Relaxed structures: RuPN

The N and P atoms of RuPN were arranged in different patterns on the sites that they share. All patterns used one cell of 12 atoms with 8 of these sites, and the atoms and the lattice relaxed.

RuPN (P21/c), relaxed in PBEsol (VASP):
{"group": "P2_1/c", "cell": {"a": 5.337, "b": 5.372, "c": 5.337, "beta": 116.69}, "sites": [["N", "4e", 0.1732, 0.1046, 0.8253], ["P", "4e", 0.3125, 0.6092, 0.1859], ["Ru", "4e", 0.2347, 0.0095, 0.2414]]}

RuPN (Cm), relaxed in PBEsol (VASP):
{"group": "Cm", "cell": {"a": 9.068, "b": 5.577, "c": 5.372, "beta": 90.25}, "sites": [["N", "2a", 0.0783, 0.5, 0.6075], ["N", "2a", 0.425, 0.5, 0.3964], ["N", "4b", 0.1739, 0.2515, 0.1051], ["P", "2a", 0.065, 0, 0.6102], ["P", "2a", 0.4381, 0, 0.3955], ["P", "4b", 0.314, 0.2512, 0.8911], ["Ru", "2a", 0.0097, 0, 0.0192], ["Ru", "2a", 0.015, 0.5, 0.0049], ["Ru", "4b", 0.2466, 0.261, 0.487]]}

RuPN (Pmn21), Pm order, relaxed in r2SCAN (VASP):
{"group": "Pmn2_1", "cell": {"a": 2.808, "b": 5.395, "c": 4.537}, "sites": [["N", "2a", 0, 0.3484, 0.15], ["P", "2a", 0, 0.1424, 0.8691], ["Ru", "2a", 0, 0.7304, 0.9809]]}

RuPN (Pmn21), Pm order, relaxed in PBEsol (VASP):
{"group": "Pmn2_1", "cell": {"a": 2.775, "b": 5.364, "c": 4.521}, "sites": [["N", "2a", 0, 0.353, 0.1506], ["P", "2a", 0, 0.1404, 0.8683], ["Ru", "2a", 0, 0.7263, 0.9811]]}
